Magnetic moments of Ba2WCrO6 (I4/mmm)

The starting structure is that of Ba2FeWO6 (I4/mmm), with Fe replaced by Cr.

Method
VASP relaxed the atoms and the lattice in PBE+U, with PBE PAW potentials (O, Cr_pv, Ba_sv_GW, W_sv), a 520 eV cutoff, Gaussian smearing of 0.05 eV, U = 3.7 eV on Cr d, U = 6.2 eV on W d and 4×4×3 k-points along the computed cell's own vectors. r2SCAN was run once at that geometry, with no U, from the same starting spins. Its potential for Cr has the 3p shell in the core. The spins are collinear and spin–orbit coupling is left out, so no moment has an orbital part. An atom's moment is the part within a sphere round it, so the atoms' moments needn't add up to the cell's. In a test, such moments on V to Ni lay typically 0.2 to 0.4 μB from measured ordered moments. In a test, a search of spin orders like the one below ended with antiparallel spins for three in four known antiferromagnets, and with parallel ones for seven in eight ferromagnets.

Computing times, on virtual CPUs of a shared Intel Xeon server
Method | k-points | Work | Runs | Total CPU time
PBE+U (VASP) | 4×4×3 | 1 cell of 20 atoms, relaxed | 8 | 2.5 h
r2SCAN (VASP) | 4×4×3 | 1 cell of 20 atoms, fixed geometry | 1 | 54 min
A total includes any relaxation, mostly from another method's geometry, and further runs for band edges, spin states, other properties or references, whose cells and meshes can differ.

A machine-learned potential finds that the relaxed structure, once disturbed, distorts and gains about 10 meV per atom or more. The PBE+U formation energy is against the pure elements, each relaxed by the same method but with no U on Cr or W. It includes the fitted corrections of Wang et al. (2021) that the Materials Project uses: −0.687 eV for each O, −1.999 eV for each Cr and −4.438 eV for each W. In a test on known compounds, such values lay typically 0.05 eV per atom from measured enthalpies, and over 0.18 in one case of ten. It doesn't show whether the crystal is stable against other compounds.

Structure
The crystal is tetragonal (I4/mmm). Its 20-atom cell in fractional coordinates:
a, b, c = 5.957, 5.957, 8.046 Å; α, β, γ = 90°, 90°, 90°
O 0.2678 0.7322 0.5
O 0 0 0.7562
O 0 0 0.2438
O 0.2322 0.7678 0
O 0.2678 0.2678 0.5
O 0.7322 0.7322 0.5
O 0.7678 0.2322 0
O 0.5 0.5 0.2562
O 0.5 0.5 0.7438
O 0.7322 0.2678 0.5
O 0.7678 0.7678 0
O 0.2322 0.2322 0
Cr 0 0 0.5
Cr 0.5 0.5 0
Ba 0.5 0 0.75
Ba 0 0.5 0.75
Ba 0 0.5 0.25
Ba 0.5 0 0.25
W 0 0 0
W 0.5 0.5 0.5

Spin moments in μB, in the same order of atoms:
PBE+U: 0.00 −0.02 −0.02 0.00 0.00 0.00 0.00 0.02 0.02 0.00 0.00 0.00 3.67 −3.67 0.00 0.00 0.00 0.00 −0.04 0.04
r2SCAN: 0.00 −0.02 −0.02 0.00 0.00 0.00 0.00 0.02 0.02 0.00 0.00 0.00 3.57 −3.57 0.00 0.00 0.00 0.00 −0.01 0.01

Results
Property | Method and value
Net spin moment of the 20-atom cell | PBE+U gives 0.00 μB, r2SCAN gives 0.00 μB
Formation energy | PBE+U gives −2.743 eV/atom
Volume | PBE+U gives 14.28 Å³ per atom

In PBE+U the state given has antiparallel spins that cancel, and a gap at the computed k-points. Its spins started with sizes of 4 μB on Cr. The cell was doubled to hold this order. The crystal was first relaxed from a start with parallel spins, and two other patterns of signs were then tried at that geometry. The lower lay 11 meV per atom of Cr below the first state, so it was relaxed in its turn and is the one given. The first had parallel spins, with a net moment of 8.00 μB for this cell. An order that wasn't tried may lie lower. The relaxation kept the symmetry of the atoms and their starting spins. Any distortions of under 0.02 Å were then averaged out.